Relaxed structures: InGaAsBi

In InGaAsBi, a fraction x of the Bi atoms was replaced by Sb. Every composition used one cell of 16 atoms with 4 of these sites, and the atoms and the lattice relaxed.

In2Ga2As2BiSb (Pm), relaxed in PBEsol (VASP):
{"group": "Pm", "cell": {"a": 7.544, "b": 4.343, "c": 7.552, "beta": 109.57}, "sites": [["As", "1a", 0.6376, 0, 0.8785], ["As", "1b", 0.6381, 0.5, 0.3793], ["Bi", "1b", 0.1136, 0.5, 0.8706], ["Ga", "1a", 0.9822, 0, 0.9997], ["Ga", "1b", 0.9839, 0.5, 0.4903], ["In", "1a", 0.5134, 0, 0.504], ["In", "1b", 0.5186, 0.5, 0.0066], ["Sb", "1a", 0.1125, 0, 0.371]]}
